Computed properties of Hf2PdAu (Fm-3m)

This crystal was derived from Sc2PdAu (Fmmm) by replacing Sc by Hf.

How was it computed?
r2SCAN: meta-GGA DFT (our DFT code), gave the structure
HSE06: hybrid DFT (our DFT code), relaxed for itself
PBEsol: plane-wave DFT (our DFT code), relaxed for itself
PET-OMat-S: machine-learned potential, relaxed for itself

Computing times, on virtual CPUs of a shared AMD EPYC server
Method | k-points | One run
r2SCAN (our DFT code) | 10×10×10 | 27 s on 1 CPU
r2SCAN (VASP) | 10×10×10 | not given
PBEsol (our DFT code) | 10×10×10 | 18 s on 1 CPU
TM (VASP) | 10×10×10 | not given
rSCAN (GPAW) | 10×10×10 | not given
HSE06 (our DFT code) | 8×8×8 | 26 s on 6 CPUs
HSE12s (our DFT code) | 8×8×8 | 25 s on 6 CPUs
PET-OMat-S | n/a | under 1 s on 1 CPU
PBEsol+DMFT (w2dynamics) | 16×16×16 | not given
One run is the wall time to compute the 4-atom cell from scratch, at fixed geometry with those k-points, plus any analysis of its bands, orbitals and charges, which differs between methods. DMFT's k-points and times are for primitive cells, which can have fewer atoms, and one run covers its bands and all the iterations of its loop.

A machine-learned potential finds that this structure, once disturbed, distorts and gains at least 64 meV per atom. The Fermi velocity is from interpolated bands, which at times puts it 10 to 20% too low. HSE06 tends to make a metal's bands too wide and its moments too large, so a GGA is often nearer to measurement. The density of states is a broadened average over interpolated bands, and can be 20% or more from the value at the Fermi level itself.

What does the calculation predict?
Property | r2SCAN | HSE06 | PBEsol | PET-OMat-S
Formation energy (eV/atom) | −0.506 | −0.528 | −0.521 | −0.519
Volume per atom (Å³) | 18.76 | 18.96 | 18.37 | 18.97
Bulk modulus (GPa) | n/a | 155 | n/a | 146
Density of states at E_F (states/eV per atom) | 0.97 | 0.84 | 0.99 | n/a
Shear modulus (GPa) | n/a | 23 | n/a | 19
Highest phonon at Γ (cm⁻¹) | n/a | 121 | 123 | 115
Mean Fermi velocity (10⁵ m/s) | 4.6 | 5.1 | 4.5 | n/a

It has no band gap in r2SCAN. It has none in HSE06 or HSE12s either. Dynamical mean-field theory (PBEsol+DMFT in w2dynamics; U = 5.1 eV and J = 0.7 eV on Pd d) describes the paramagnet at 600 K. Such results depend on U and J. The paramagnet is a Fermi liquid. It has a mass enhancement of 1.0 and no large unscreened d moment.

What is known of its stability?
At 0 K, HSE06 finds it unstable, with imaginary vibration at the zone centre (down to 43i cm⁻¹).

Where are the atoms?
Cubic, Fm-3m (No. 225), with a = 6.696 Å
Hf 8c (1/4, 1/4, 1/4)
Pd 4a (0, 0, 0)
Au 4b (0, 0, 1/2)